Monoclinic ReMoPBi3 from first principles

This crystal was modelled from WMoPAs3 (Cm; itself made from Mo2PAs3 by substitution) by replacing W by Re, then replacing As by Bi.

Method
Structure relaxed by PBEsol in our DFT code. Relaxed separately: the hybrid HSE06 (our DFT code) and the machine-learned potential MACE-MPA-0.

Computing times, on virtual CPUs of a shared Intel Xeon server
Method | k-points | One run
PBEsol (our DFT code) | 13×13×6 | 3.7 min on 1 CPU
MGGAC (VASP) | 13×13×6 | not given
HSE06 (our DFT code) | 11×11×5 | 3 min on 8 CPUs
HISS (our DFT code) | 11×11×5 | 2.8 min on 8 CPUs
MACE-MPA-0 | n/a | under 1 s on 1 CPU
One run is the wall time to compute the 6-atom cell from scratch, at fixed geometry with those k-points, plus any analysis of its bands, orbitals and charges, which differs between methods.

The formation energy's elemental references include orthorhombic P. HSE06 tends to make a metal's bands too wide and its moments too large, so a GGA is often nearer to measurement. The density of states is a broadened average over interpolated bands, and can be 20% or more from the value at the Fermi level itself.

Structure
data_ReMoPBi3
_symmetry_space_group_name_H-M 'Cm'
_symmetry_Int_Tables_number 8
_cell_length_a 10.325
_cell_length_b 3.506
_cell_length_c 8.161
_cell_angle_alpha 90
_cell_angle_beta 121.31
_cell_angle_gamma 90
loop_
_atom_site_label
_atom_site_fract_x
_atom_site_fract_y
_atom_site_fract_z
P1 0.8146 0 0.4606
Bi1 0.6043 0 0.8835
Bi2 0.4193 0 0.1146
Bi3 0.1249 0 0.5355
Mo1 0.1746 0 0.2199
Re1 0.8623 0 0.786

Stability
At 0 K, MACE-MPA-0 finds it unstable, with imaginary vibration in a supercell of 48 atoms (down to 44i cm⁻¹). In PBEsol it is unstable against its elements.

Properties
Property | Method and value
Formation energy (eV/atom) | PBEsol gives 0.306, HSE06 gives 0.356, MACE-MPA-0 gives 0.329
Volume per atom (Å³) | PBEsol gives 21.03, HSE06 gives 20.99, MACE-MPA-0 gives 21.59
Bulk modulus (GPa) | MACE-MPA-0 gives 60
Density of states at E_F (states/eV per atom) | PBEsol gives 0.68, HSE06 gives 0.50

It has no band gap in PBEsol, and the states at the Fermi level are mainly Re d and Mo d. It has none in HSE06 or HISS either. r2SCAN in the program VASP has no result, as its relaxation didn't settle in 14 steps.